Relaxed structures: Al3B5N8

In Al3B5N8, every Al atom was replaced by Sc or In. Each began in the structure of Al3B5N8, and the atoms and the lattice relaxed within its symmetry.

Al3B5N8 (C2), unstable to distortion according to a learned potential, relaxed in PBE (VASP):
{"group": "C2", "cell": {"a": 11.445, "b": 4.664, "c": 5.467, "beta": 100.9}, "sites": [["Al", "2a", 0, 0.0486, 0], ["Al", "4c", 0.2171, 0.2177, 0.8368], ["B", "2b", 0, 0.0607, 0.5], ["B", "4c", 0.0036, 0.5521, 0.7416], ["B", "4c", 0.2367, 0.185, 0.3784], ["N", "2a", 0, 0.6572, 0], ["N", "2b", 0, 0.7354, 0.5], ["N", "4c", 0.0343, 0.2395, 0.725], ["N", "4c", 0.2033, 0.059, 0.1325], ["N", "4c", 0.2399, 0.4957, 0.4052]]}

Sc3B5N8 (C2), held on the lattice of Al3B5N8, relaxed in PBE (VASP):
{"group": "C2", "cell": {"a": 11.445, "b": 4.664, "c": 5.468, "beta": 100.94}, "sites": [["B", "2b", 0, 0.0853, 0.5], ["B", "4c", 0.0114, 0.5597, 0.7349], ["B", "4c", 0.2305, 0.161, 0.3722], ["N", "2a", 0, 0.6359, 0], ["N", "2b", 0, 0.7583, 0.5], ["N", "4c", 0.0489, 0.2647, 0.7056], ["N", "4c", 0.1884, 0.0972, 0.1208], ["N", "4c", 0.2172, 0.4423, 0.4601], ["Sc", "2a", 0, 0.0815, 0], ["Sc", "4c", 0.2435, 0.1947, 0.8109]]}
